Computed properties of Hf5CrN6 (P4/mmm)

This crystal was derived from Hf5TiN6 (P4/mmm; itself made from HfN by substitution) by replacing Ti by Cr.

Method
VASP relaxed the cell in PBEsol, with PBE PAW potentials (N, Cr_pv, Hf_pv), a 520 eV cutoff, Gaussian smearing of 0.1 eV. A copy was also relaxed with the machine-learned potential MACE-MPA-0.

Computing times, on virtual CPUs of a shared server
Method | k-points | One run
PBEsol (VASP) | 10×10×2 | 6.4 min on 2 CPUs
SCAN (VASP) | 10×10×2 | 20 min on 4 CPUs
MACE-MPA-0 | n/a | under 1 s on 1 CPU
One run is the wall time to compute the 12-atom cell from scratch, at fixed geometry with those k-points, plus any analysis of its bands, orbitals and charges, which differs between methods.

The density of states is a broadened average over interpolated bands, and can be 20% or more from the value at the Fermi level itself. The spins were started parallel, and another order may lie lower.

Properties
Property | Method and value
Formation energy (eV/atom) | PBEsol gives −1.737, MACE-MPA-0 gives −1.585
Spin moment per atom (μB) | PBEsol gives 0.21
Volume per atom (Å³) | PBEsol gives 11.00, MACE-MPA-0 gives 11.29
Bulk modulus (GPa) | MACE-MPA-0 gives 269
Density of states within 0.4 eV of E_F (states/eV per atom) | PBEsol gives 0.32

It has no band gap in PBEsol, and the states at the Fermi level are mainly Hf d and Cr d.

Stability
At 0 K, MACE-MPA-0 finds no imaginary vibration in a supercell of 48 atoms.

Structure
data_Hf5CrN6
_symmetry_space_group_name_H-M 'P4/mmm'
_symmetry_Int_Tables_number 123
_cell_length_a 3.151
_cell_length_b 3.151
_cell_length_c 13.301
_cell_angle_alpha 90
_cell_angle_beta 90
_cell_angle_gamma 90
loop_
_atom_site_label
_atom_site_fract_x
_atom_site_fract_y
_atom_site_fract_z
N1 0 0 0.1608
N2 0.5 0.5 0
N3 0.5 0.5 0.3289
N4 0 0 0.5
Cr1 0 0 0
Hf1 0 0 0.332
Hf2 0.5 0.5 0.1558
Hf3 0.5 0.5 0.5